Crystal record: CsCrAs2S7 (C2)

CsCrAs2S7 was derived from CsCrP2S7 (C2) by replacing P by As.

How was it computed?
The geometry is from HSE06 (our DFT code, 420 eV cutoff) under symmetry constraints. Single-point runs followed with LDA+U (VASP; U = 3.5 eV on Cr d). Values from r2SCAN (our DFT code) follow a separate relaxation.

Computing times, on virtual CPUs of a shared AMD EPYC server
Method | k-points | One run
HSE06 (our DFT code) | 4×4×4 | 3 min on 6 CPUs
r2SCAN (our DFT code) | 4×4×4 | 2.7 min on 1 CPU
LDA+U (VASP) | 4×4×4 | not given
HISS (our DFT code) | 2×2×2 | 89 s on 1 CPU
PBEsol+DMFT (w2dynamics) | 6×6×6 | not given
One run is the wall time to compute the 11-atom cell from scratch, at fixed geometry with those k-points, plus any analysis of its bands, orbitals and charges, which differs between methods. DMFT's k-points and times are for primitive cells, which can have fewer atoms, and one run covers its bands and all the iterations of its loop.

The formation energy's elemental references include the S8 molecule. Bulk CsCrAs2S7 was computed with parallel spins. At its relaxed geometry under PBEsol, the lower of two antiparallel starts ends about 20 meV per magnetic atom lower, so the moment, gap and stability given are not the ground state's.

What does the calculation predict?
Method | Band gap (eV) | Formation energy (eV/atom) | Spin moment per atom (μB) | Volume per atom (Å³)
HSE06 | 2.51 | −0.531 | 0.27 | 28.75
r2SCAN | 1.46 | −0.572 | 0.27 | 27.77
LDA+U | 1.39 | n/a | 0.27 | n/a

PBEsol in our DFT code disagrees on the band gap, giving 0.43 eV. Local-orbital LDA in the program SIESTA disagrees on the band gap, giving 0.53 eV. OFR2 in the program VASP has no result, as it failed a test of convergence. Dynamical mean-field theory (PBEsol+DMFT in w2dynamics; U = 4.5 eV and J = 0.7 eV on Cr d; a static U of 2 eV on As p and 3 eV on S p) describes the paramagnet at 600 K. Such results depend on U and J, and a gap is typically 0.6 eV off. The paramagnet is an insulator, whose states are 55% Cr d just below the gap and 54% just above. It has a gap of about 1.4 eV and unscreened d moments of up to 3.1 μB.

What is known of its stability?
At 0 K, PBEsol in our DFT code finds a vibration that is very soft or unstable.

Where are the atoms?
The crystal is monoclinic, C2 (No. 5), with a = 8.906 Å, b = 9.961 Å, c = 7.170 Å, β = 96.0°. Its sites are As 4c (0.202, 0.245, 0.566); S 2b (0, 0.111, 1/2), 4c (0.144, 0.427, 0.701), 4c (0.158, 0.617, 0.246), 4c (0.334, 0.255, 0.333); Cr 2b (0, 0.591, 1/2); Cs 2a (0, 0.989, 0).